Crystal record: CoCr2SnO6 (R3)

This crystal was derived from MnCr2SnO6 (R3) by replacing Mn by Co.

Method
Structure relaxed by r2SCAN in the program VASP. Also run on that structure: the hybrid HSE06 (VASP). Relaxed separately: PBEsol (VASP) and the machine-learned potential SevenNet-0.

Computing times, on virtual CPUs of a shared AMD EPYC server
Method | k-points | One run
r2SCAN (VASP) | 8×8×8 | not given
PBEsol (VASP) | 8×8×8 | not given
HSE06 (VASP) | 4×4×4 | not given
SevenNet-0 | n/a | under 1 s on 1 CPU
PBEsol+DMFT (w2dynamics) | 8×8×8 | 21 min on 8 CPUs
One run is the wall time to compute the 10-atom cell from scratch, at fixed geometry with those k-points, plus any analysis of its bands, orbitals and charges, which differs between methods. DMFT's k-points and times are for primitive cells, which can have fewer atoms, and one run covers its bands and all the iterations of its loop.

Bulk CoCr2SnO6 was computed with one antiparallel order, which can lower its symmetry. At its relaxed geometry under PBEsol, the parallel order ends about 80 meV per magnetic atom higher, and no other order was tried.

Structure
Trigonal, R3 (No. 146, hexagonal axes), with a = 5.136 Å, c = 13.741 Å
O 9b (0.3118, 0.0184, 0.1182), 9b (0.3116, 0.3562, 0.2840)
Cr 3a (0, 0, 0.2150), 3a (0, 0, 0.7140)
Co 3a (0, 0, 0.0058)
Sn 3a (0, 0, 0.5094)

Cr has 6 O at 1.97 to 2.05 Å; Co has 6 O at 2.03 to 2.19 Å; Sn has 6 O at 2.03 to 2.14 Å.

Properties
Property | r2SCAN | HSE06 | PBEsol | SevenNet-0
Band gap (eV) | 1.61 | 3.78 | 0.18 | n/a
Formation energy (eV/atom) | −1.973 | n/a | −1.616 | n/a
Spin moment per atom (μB) | 0.30 | 0.30 | 0.30 | n/a
Volume per atom (Å³) | 10.46 | n/a | 10.26 | 10.96
Bulk modulus (GPa) | n/a | n/a | n/a | 172

In r2SCAN the valence edge is mainly Co d; the conduction edge is mainly Cr d. Dynamical mean-field theory (PBEsol+DMFT in w2dynamics; U = 8.1 eV and J = 0.88 eV on Co d; U = 5.7 eV and J = 0.7 eV on Cr d; a static U of 8 eV on O p) describes the paramagnet at 600 K. Such results depend on U and J, and a gap is typically 0.6 eV off. The paramagnet is an insulator, whose states are 82% Cr and Co d just below the gap and 82% just above. It has a gap of about 2.8 eV and unscreened d moments of up to 2.9 μB.

Stability
At 0 K, SevenNet-0 finds no imaginary vibration in a supercell of 80 atoms.